Ge9C (Cm)

The starting structure is that of Ge (Fd-3m), with 1/10 of the Ge replaced by C in one ordered arrangement.

Method
PBEsol: plane-wave DFT (GPAW), gave the structure
PET-MAD-S 1.6: machine-learned potential, relaxed for itself

Computing times, on virtual CPUs of a shared server
Method | k-points | One run
PBEsol (GPAW) | 8×8×8 | 5.7 min on 8 CPUs
r2SCAN (GPAW) | 8×8×8 | 13 min on 8 CPUs
PET-MAD-S 1.6 | n/a | under 1 s on 1 CPU
One run is the wall time to compute the 10-atom cell from scratch, at fixed geometry with those k-points, plus any analysis of its bands, orbitals and charges, which differs between methods.

The density of states is a broadened average over interpolated bands, and can be 20% or more from the value at the Fermi level itself. The formation energy's elemental references include diamond-cubic C.

Structure
data_Ge9C
_symmetry_space_group_name_H-M 'Cm'
_symmetry_Int_Tables_number 8
_cell_length_a 12.772
_cell_length_b 3.864
_cell_length_c 9.472
_cell_angle_alpha 90
_cell_angle_beta 119.41
_cell_angle_gamma 90
loop_
_atom_site_label
_atom_site_fract_x
_atom_site_fract_y
_atom_site_fract_z
C1 0.201 0 0.7982
Ge1 0.9938 0 0.9888
Ge2 0.594 0 0.1565
Ge3 0.7912 0 0.1779
Ge4 0.3929 0 0.3427
Ge5 0.6046 0 0.4209
Ge6 0.2067 0 0.5897
Ge7 0.4077 0 0.6098
Ge8 0.0301 0 0.7561
Ge9 0.7781 0 0.9095

Properties
Property | PBEsol | PET-MAD-S 1.6
Formation energy (eV/atom) | 0.209 | 0.218
Volume per atom (Å³) | 20.36 | 20.28
Bulk modulus (GPa) | n/a | 75
Density of states at E_F (states/eV per atom) | 0.07 | n/a

It has no band gap in PBEsol, and the states at the Fermi level are mainly Ge p.

Stability
At 0 K, PET-MAD-S 1.6 finds no imaginary vibration in a supercell of 40 atoms. In PBEsol it is unstable against its elements.